Crystal record: Ca4Ir2RhPtN4 (Fmmm)

This crystal was built from Ca2IrPtN2 (Pmmm) by replacing 50% of the Pt by Pd in an ordered pattern, then replacing Pd by Rh.

Method
r2SCAN: meta-GGA DFT (VASP), gave the structure
PBEsol: plane-wave DFT (VASP), relaxed for itself
PET-OMat-S: machine-learned potential, relaxed for itself

Computing times, on virtual CPUs of a shared Intel Xeon server
Method | k-points | One run
r2SCAN (VASP) | 6×6×6 | not given
r2SCAN (GPAW) | 6×6×6 | 38 min on 8 CPUs
PBEsol (VASP) | 6×6×6 | not given
v2-sregTM (VASP) | 6×6×6 | not given
TPSS (VASP) | 6×6×6 | not given
PET-OMat-S | n/a | under 1 s on 1 CPU
One run is the wall time to compute the 12-atom cell from scratch, at fixed geometry with those k-points, plus any analysis of its bands, orbitals and charges, which differs between methods.

The density of states is a broadened average over interpolated bands, and can be 20% or more from the value at the Fermi level itself.

Structure
data_Ca4Ir2RhPtN4
_symmetry_space_group_name_H-M 'Fmmm'
_symmetry_Int_Tables_number 69
_cell_length_a 7.445
_cell_length_b 7.502
_cell_length_c 14.321
_cell_angle_alpha 90
_cell_angle_beta 90
_cell_angle_gamma 90
loop_
_atom_site_label
_atom_site_fract_x
_atom_site_fract_y
_atom_site_fract_z
N1 0 0.2533 0
N2 0.25 0 0.25
Ca1 0.25 0.25 0.1253
Ir1 0 0 0.2517
Rh1 0 0 0.5
Pt1 0 0 0

Properties
Method | Formation energy (eV/atom) | Volume per atom (Å³) | Bulk modulus (GPa) | Density of states within 0.4 eV of E_F (states/eV per atom)
r2SCAN | −0.796 | 16.66 | n/a | 0.32
PBEsol | −0.720 | 16.17 | n/a | 0.37
PET-OMat-S | −0.696 | 16.93 | 107 | n/a

It has no band gap in r2SCAN.

Stability
At 0 K, PET-OMat-S finds no imaginary vibration in a supercell of 48 atoms.